Crystal record: TiCu4Al (Cmmm)

The starting structure is a calculated one from the Alexandria database (agm003750823).

Method
We optimised the atoms and lattice with plane-wave r2SCAN in our DFT code, keeping the symmetry. For comparison we relaxed it with PBEsol (our DFT code).

Computing times, on virtual CPUs of a shared AMD EPYC server
Method | k-points | One run
r2SCAN (our DFT code) | 10×10×9 | 65 s on 1 CPU
PBEsol (our DFT code) | 10×10×9 | 35 s on 1 CPU
MS2 (VASP) | 10×10×9 | not given
MS-PBEl (VASP) | 10×10×9 | not given
HSE06 (our DFT code) | 8×8×7 | 45 s on 4 CPUs
HISS+SOC (our DFT code) | 8×8×7 | 1.9 min on 16 CPUs
PBEsol+DMFT (w2dynamics) | 8×10×10 | not given
One run is the wall time to compute the 6-atom cell from scratch, at fixed geometry with those k-points, plus any analysis of its bands, orbitals and charges, which differs between methods. DMFT's k-points and times are for primitive cells, which can have fewer atoms, and one run covers its bands and all the iterations of its loop.

The plasma energy is the unscreened one, from the bands' slopes on the Fermi surface, which was sampled on a fine grid of its own, and not on the k-mesh. It is not the plasmon's energy, which is shifted by transitions between bands. Among metals that have been measured, Drude fits to optical data mostly come within 10% of such values for simple and noble metals. They are up to about 40% lower for transition metals and their compounds, and lower still for strongly correlated ones. The mean over directions is a root mean square. The resistivity is only the part that phonons cause in a perfect, ordered crystal, by the Boltzmann equation with harmonic phonons and no thermal expansion. In tests, half of 74 compounds measured 1.1 to 2 times r2SCAN's value, or 1.2 to 2.1 times PBEsol's, in part from their defects. A quarter measured more, carbides often several times as much, and a few about a third less than was computed. The mean over directions is the inverse of the mean conductivity, and is near a polycrystal's value.

Properties
Formation energy (eV/atom): r2SCAN gives −0.225, PBEsol gives −0.223
Volume per atom (Å³): r2SCAN gives 12.65, PBEsol gives 12.51
Resistivity from phonons at 300 K (mean over directions), in μΩ cm: r2SCAN gives 17.9, PBEsol gives 18.2
Drude plasma energy (mean over directions), in eV: r2SCAN gives 3.70, PBEsol gives 3.61

It has no band gap in r2SCAN. It has none in HSE06 or HISS+SOC either. The force field EAM disagrees on the volume per atom, giving 13.86 Å³. Dynamical mean-field theory (PBEsol+DMFT in w2dynamics; U = 3.7 eV and J = 0.57 eV on Ti d) describes the paramagnet at 600 K. Such results depend on U and J. The paramagnet is a Fermi liquid. It has a mass enhancement of 1.1 and no large unscreened d moment.

Stability
At 0 K, r2SCAN finds no imaginary vibration in a supercell of 288 atoms, though the machine-learned potential MACE-MPA-0 finds a vibration that is very soft or unstable.

Structure
The crystal is orthorhombic (Cmmm). Its primitive cell in extended XYZ format, in Å:
6
Lattice="2.1587 -4.0765 0 2.1587 4.0765 0 0 0 4.3129" pbc="T T T"
Al 2.159 0 2.156
Ti 0 0 0
Cu 2.159 -1.377 0
Cu 2.159 1.377 0
Cu 2.159 -2.658 2.156
Cu 2.159 2.658 2.156